Relaxed structures: Ga5AlP5Sb

In Ga5AlP5Sb, one P atom in 20 (site 2 of 5) was replaced by N, Sn or Te. All runs used one cell of 48 atoms, in which the atoms and the lattice relaxed.

Ga5AlP5Sb (Pmm2), relaxed in PBEsol:
{"group": "Pmm2", "cell": {"a": 3.925, "b": 3.93, "c": 16.681}, "sites": [["Al", "1b", 0, 0.5, 0.3495], ["Ga", "1b", 0, 0.5, 0.6704], ["Ga", "1b", 0, 0.5, 0.9901], ["Ga", "1c", 0.5, 0, 0.1498], ["Ga", "1c", 0.5, 0, 0.5106], ["Ga", "1c", 0.5, 0, 0.8303], ["P", "1a", 0, 0, 0.0701], ["P", "1a", 0, 0, 0.4299], ["P", "1a", 0, 0, 0.7502], ["P", "1d", 0.5, 0.5, 0.5904], ["P", "1d", 0.5, 0.5, 0.9101], ["Sb", "1d", 0.5, 0.5, 0.2486]]}

Ga5AlP5Sb (Pmm2), relaxed in HSE06:
{"group": "Pmm2", "cell": {"a": 3.942, "b": 3.943, "c": 16.763}, "sites": [["Al", "1a", 0, 0, 0.3492], ["Ga", "1a", 0, 0, 0.6701], ["Ga", "1a", 0, 0, 0.9905], ["Ga", "1d", 0.5, 0.5, 0.1505], ["Ga", "1d", 0.5, 0.5, 0.5099], ["Ga", "1d", 0.5, 0.5, 0.8303], ["P", "1b", 0, 0.5, 0.0706], ["P", "1b", 0, 0.5, 0.4291], ["P", "1b", 0, 0.5, 0.7501], ["P", "1c", 0.5, 0, 0.59], ["P", "1c", 0.5, 0, 0.9103], ["Sb", "1c", 0.5, 0, 0.2492]]}

N substituting for P (site 2 of 5) in Ga5AlP5Sb (Pmm2), 1 in 20, relaxed in r2SCAN:
{"group": "Fmm2", "cell": {"a": 7.829, "b": 15.631, "c": 33.153}, "sites": [["Al", "8c", 0, 0.1201, 0.697], ["Al", "8c", 0, 0.1246, 0.1997], ["Ga", "8b", 0.25, 0.25, 0.1196], ["Ga", "8b", 0.25, 0.25, 0.2984], ["Ga", "8b", 0.25, 0.25, 0.4631], ["Ga", "8c", 0, 0.1094, 0.0453], ["Ga", "8c", 0, 0.1254, 0.5402], ["Ga", "8c", 0, 0.1258, 0.3803], ["Ga", "8c", 0, 0.1268, 0.8807], ["Ga", "8d", 0.2211, 0, 0.1143], ["Ga", "8d", 0.2492, 0, 0.4603], ["Ga", "8d", 0.2495, 0, 0.8005], ["N", "4a", 0, 0, 0.0797], ["P", "4a", 0, 0, 0.42], ["P", "4a", 0, 0, 0.5801], ["P", "4a", 0, 0, 0.9201], ["P", "8c", 0, 0.2458, 0.0798], ["P", "8c", 0, 0.2486, 0.4222], ["P", "16e", 0.2443, 0.1218, 0.1578], ["P", "16e", 0.2453, 0.1221, 0.0023], ["P", "16e", 0.2499, 0.1264, 0.8399], ["Sb", "4a", 0, 0, 0.251], ["Sb", "4a", 0, 0, 0.7504], ["Sb", "8c", 0, 0.2467, 0.7481]]}

N substituting for P (site 2 of 5) in Ga5AlP5Sb (Pmm2), 1 in 20, relaxed in PBEsol:
{"group": "Fmm2", "cell": {"a": 7.811, "b": 15.589, "c": 33.06}, "sites": [["Al", "8c", 0, 0.1194, 0.3033], ["Al", "8c", 0, 0.1245, 0.8002], ["Ga", "8b", 0.25, 0.25, 0.0368], ["Ga", "8b", 0.25, 0.25, 0.2017], ["Ga", "8b", 0.25, 0.25, 0.3804], ["Ga", "8c", 0, 0.1093, 0.9547], ["Ga", "8c", 0, 0.1253, 0.4598], ["Ga", "8c", 0, 0.1259, 0.6196], ["Ga", "8c", 0, 0.1271, 0.1192], ["Ga", "8d", 0.2204, 0, 0.886], ["Ga", "8d", 0.2492, 0, 0.5397], ["Ga", "8d", 0.2494, 0, 0.1992], ["N", "4a", 0, 0, 0.9204], ["P", "4a", 0, 0, 0.08], ["P", "4a", 0, 0, 0.4197], ["P", "4a", 0, 0, 0.58], ["P", "8c", 0, 0.2457, 0.9203], ["P", "8c", 0, 0.2485, 0.5776], ["P", "16e", 0.244, 0.1216, 0.8424], ["P", "16e", 0.2451, 0.122, 0.9976], ["P", "16e", 0.2499, 0.1266, 0.16], ["Sb", "4a", 0, 0, 0.2494], ["Sb", "4a", 0, 0, 0.7488], ["Sb", "8c", 0, 0.2462, 0.2521]]}

N substituting for P (site 2 of 5) in Ga5AlP5Sb (Pmm2), 1 in 20, relaxed in HSE06:
{"group": "Fmm2", "cell": {"a": 7.834, "b": 15.654, "c": 33.225}, "sites": [["Al", "8c", 0, 0.12, 0.697], ["Al", "8c", 0, 0.1246, 0.1998], ["Ga", "8b", 0.25, 0.25, 0.1198], ["Ga", "8b", 0.25, 0.25, 0.2981], ["Ga", "8b", 0.25, 0.25, 0.4631], ["Ga", "8c", 0, 0.1092, 0.0455], ["Ga", "8c", 0, 0.1254, 0.5403], ["Ga", "8c", 0, 0.1258, 0.3802], ["Ga", "8c", 0, 0.1268, 0.8806], ["Ga", "8d", 0.2205, 0, 0.1144], ["Ga", "8d", 0.2492, 0, 0.4603], ["Ga", "8d", 0.2495, 0, 0.8002], ["N", "4a", 0, 0, 0.0799], ["P", "4a", 0, 0, 0.4199], ["P", "4a", 0, 0, 0.5803], ["P", "4a", 0, 0, 0.92], ["P", "8c", 0, 0.2456, 0.0799], ["P", "8c", 0, 0.2486, 0.4222], ["P", "16e", 0.2442, 0.1217, 0.1579], ["P", "16e", 0.2451, 0.1221, 0.0024], ["P", "16e", 0.2499, 0.1264, 0.8397], ["Sb", "4a", 0, 0, 0.2507], ["Sb", "4a", 0, 0, 0.7502], ["Sb", "8c", 0, 0.2466, 0.7478]]}

Sn substituting for P (site 2 of 5) in Ga5AlP5Sb (Pmm2), 1 in 20, spin-polarized, relaxed in r2SCAN:
{"group": "Fmm2", "cell": {"a": 7.879, "b": 15.784, "c": 33.852}, "sites": [["Al", "8c", 0, 0.126, 0.7999], ["Al", "8c", 0, 0.129, 0.2979], ["Ga", "8b", 0.25, 0.25, 0.0424], ["Ga", "8b", 0.25, 0.25, 0.1982], ["Ga", "8b", 0.25, 0.25, 0.381], ["Ga", "8c", 0, 0.1234, 0.1203], ["Ga", "8c", 0, 0.1241, 0.4606], ["Ga", "8c", 0, 0.1244, 0.62], ["Ga", "8c", 0, 0.1332, 0.9633], ["Ga", "8d", 0.2368, 0, 0.376], ["Ga", "8d", 0.2494, 0, 0.7], ["Ga", "8d", 0.2496, 0, 0.04], ["P", "4a", 0, 0, 0.08], ["P", "4a", 0, 0, 0.42], ["P", "4a", 0, 0, 0.58], ["P", "8c", 0, 0.2468, 0.4208], ["P", "8c", 0, 0.2487, 0.0819], ["P", "16e", 0.2457, 0.1278, 0.3382], ["P", "16e", 0.2473, 0.1275, 0.5019], ["P", "16e", 0.2499, 0.1238, 0.66], ["Sb", "4a", 0, 0, 0.2494], ["Sb", "4a", 0, 0, 0.7498], ["Sb", "8c", 0, 0.2477, 0.7472], ["Sn", "4a", 0, 0, 0.9212]]}

Sn substituting for P (site 2 of 5) in Ga5AlP5Sb (Pmm2), 1 in 20, spin-polarized, relaxed in PBEsol:
{"group": "Fmm2", "cell": {"a": 7.856, "b": 15.736, "c": 33.777}, "sites": [["Al", "8c", 0, 0.1262, 0.1998], ["Al", "8c", 0, 0.1296, 0.7021], ["Ga", "8b", 0.25, 0.25, 0.1188], ["Ga", "8b", 0.25, 0.25, 0.3021], ["Ga", "8b", 0.25, 0.25, 0.4576], ["Ga", "8c", 0, 0.1231, 0.8798], ["Ga", "8c", 0, 0.124, 0.5394], ["Ga", "8c", 0, 0.1243, 0.3802], ["Ga", "8c", 0, 0.1333, 0.0366], ["Ga", "8d", 0.2365, 0, 0.624], ["Ga", "8d", 0.2493, 0, 0.3], ["Ga", "8d", 0.2496, 0, 0.9602], ["P", "4a", 0, 0, 0.4202], ["P", "4a", 0, 0, 0.5799], ["P", "4a", 0, 0, 0.9202], ["P", "8c", 0, 0.2469, 0.5791], ["P", "8c", 0, 0.2486, 0.9181], ["P", "16e", 0.2453, 0.1281, 0.6615], ["P", "16e", 0.2472, 0.1275, 0.4981], ["P", "16e", 0.2499, 0.1236, 0.3401], ["Sb", "4a", 0, 0, 0.25], ["Sb", "4a", 0, 0, 0.7505], ["Sb", "8c", 0, 0.2472, 0.253], ["Sn", "4a", 0, 0, 0.0789]]}

Sn substituting for P (site 2 of 5) in Ga5AlP5Sb (Pmm2), 1 in 20, spin-polarized, relaxed in HSE06 (doubtful: the run may have ended in a false, metastable or unconverged electronic or spin state):
{"group": "Fmm2", "cell": {"a": 7.844, "b": 15.868, "c": 34.001}, "sites": [["Al", "8c", 0, 0.1269, 0.1999], ["Al", "8c", 0, 0.1298, 0.7019], ["Ga", "8b", 0.25, 0.25, 0.1191], ["Ga", "8b", 0.25, 0.25, 0.3015], ["Ga", "8b", 0.25, 0.25, 0.458], ["Ga", "8c", 0, 0.1234, 0.88], ["Ga", "8c", 0, 0.1238, 0.5397], ["Ga", "8c", 0, 0.1244, 0.3804], ["Ga", "8c", 0, 0.1332, 0.037], ["Ga", "8d", 0.2377, 0, 0.6239], ["Ga", "8d", 0.2495, 0, 0.3008], ["Ga", "8d", 0.2495, 0, 0.9604], ["P", "4a", 0, 0, 0.42], ["P", "4a", 0, 0, 0.5801], ["P", "4a", 0, 0, 0.92], ["P", "8c", 0, 0.2467, 0.5792], ["P", "8c", 0, 0.2487, 0.9181], ["P", "16e", 0.2458, 0.128, 0.6617], ["P", "16e", 0.2472, 0.1275, 0.4981], ["P", "16e", 0.2498, 0.1242, 0.34], ["Sb", "4a", 0, 0, 0.2488], ["Sb", "4a", 0, 0, 0.7493], ["Sb", "8c", 0, 0.2477, 0.252], ["Sn", "4a", 0, 0, 0.0787]]}

Te substituting for P (site 2 of 5) in Ga5AlP5Sb (Pmm2), 1 in 20, relaxed in r2SCAN:
{"group": "Fmm2", "cell": {"a": 7.959, "b": 15.845, "c": 33.375}, "sites": [["Al", "8c", 0, 0.1256, 0.2007], ["Al", "8c", 0, 0.1268, 0.7017], ["Ga", "8b", 0.25, 0.25, 0.1196], ["Ga", "8b", 0.25, 0.25, 0.301], ["Ga", "8b", 0.25, 0.25, 0.4579], ["Ga", "8c", 0, 0.124, 0.8795], ["Ga", "8c", 0, 0.1246, 0.3798], ["Ga", "8c", 0, 0.1249, 0.5392], ["Ga", "8c", 0, 0.1397, 0.0346], ["Ga", "8d", 0.2222, 0, 0.625], ["Ga", "8d", 0.2495, 0, 0.9594], ["Ga", "8d", 0.2498, 0, 0.3], ["P", "4a", 0, 0, 0.4202], ["P", "4a", 0, 0, 0.5791], ["P", "4a", 0, 0, 0.92], ["P", "8c", 0, 0.2473, 0.5801], ["P", "8c", 0, 0.2493, 0.9189], ["P", "16e", 0.2469, 0.1263, 0.4987], ["P", "16e", 0.2479, 0.1272, 0.6615], ["P", "16e", 0.2499, 0.1243, 0.3401], ["Sb", "4a", 0, 0, 0.2505], ["Sb", "4a", 0, 0, 0.7508], ["Sb", "8c", 0, 0.2489, 0.2519], ["Te", "4a", 0, 0, 0.0798]]}

Te substituting for P (site 2 of 5) in Ga5AlP5Sb (Pmm2), 1 in 20, relaxed in PBEsol:
{"group": "Fmm2", "cell": {"a": 7.937, "b": 15.798, "c": 33.284}, "sites": [["Al", "8c", 0, 0.1257, 0.7994], ["Al", "8c", 0, 0.1269, 0.2984], ["Ga", "8b", 0.25, 0.25, 0.0421], ["Ga", "8b", 0.25, 0.25, 0.1988], ["Ga", "8b", 0.25, 0.25, 0.3805], ["Ga", "8c", 0, 0.1239, 0.1205], ["Ga", "8c", 0, 0.1246, 0.6202], ["Ga", "8c", 0, 0.125, 0.4608], ["Ga", "8c", 0, 0.1395, 0.9655], ["Ga", "8d", 0.2216, 0, 0.3749], ["Ga", "8d", 0.2495, 0, 0.0406], ["Ga", "8d", 0.2498, 0, 0.6999], ["P", "4a", 0, 0, 0.08], ["P", "4a", 0, 0, 0.4211], ["P", "4a", 0, 0, 0.5798], ["P", "8c", 0, 0.2473, 0.4199], ["P", "8c", 0, 0.2492, 0.0811], ["P", "16e", 0.2467, 0.1263, 0.5014], ["P", "16e", 0.248, 0.1274, 0.3386], ["P", "16e", 0.2498, 0.1243, 0.6598], ["Sb", "4a", 0, 0, 0.2492], ["Sb", "4a", 0, 0, 0.7495], ["Sb", "8c", 0, 0.2489, 0.7479], ["Te", "4a", 0, 0, 0.9201]]}

Te substituting for P (site 2 of 5) in Ga5AlP5Sb (Pmm2), 1 in 20, relaxed in HSE06:
{"group": "Fmm2", "cell": {"a": 7.947, "b": 15.868, "c": 33.582}, "sites": [["Al", "8c", 0, 0.1254, 0.7991], ["Al", "8c", 0, 0.127, 0.2981], ["Ga", "8b", 0.25, 0.25, 0.0421], ["Ga", "8b", 0.25, 0.25, 0.1993], ["Ga", "8b", 0.25, 0.25, 0.38], ["Ga", "8c", 0, 0.1242, 0.1208], ["Ga", "8c", 0, 0.1246, 0.6205], ["Ga", "8c", 0, 0.1249, 0.4604], ["Ga", "8c", 0, 0.1393, 0.9652], ["Ga", "8d", 0.223, 0, 0.3745], ["Ga", "8d", 0.2494, 0, 0.0407], ["Ga", "8d", 0.25, 0, 0.7003], ["P", "4a", 0, 0, 0.0803], ["P", "4a", 0, 0, 0.4206], ["P", "4a", 0, 0, 0.5801], ["P", "8c", 0, 0.2475, 0.4198], ["P", "8c", 0, 0.2493, 0.0813], ["P", "16e", 0.2468, 0.1262, 0.5013], ["P", "16e", 0.248, 0.1273, 0.3382], ["P", "16e", 0.2499, 0.1244, 0.6602], ["Sb", "4a", 0, 0, 0.2495], ["Sb", "4a", 0, 0, 0.7497], ["Sb", "8c", 0, 0.2488, 0.7483], ["Te", "4a", 0, 0, 0.9199]]}
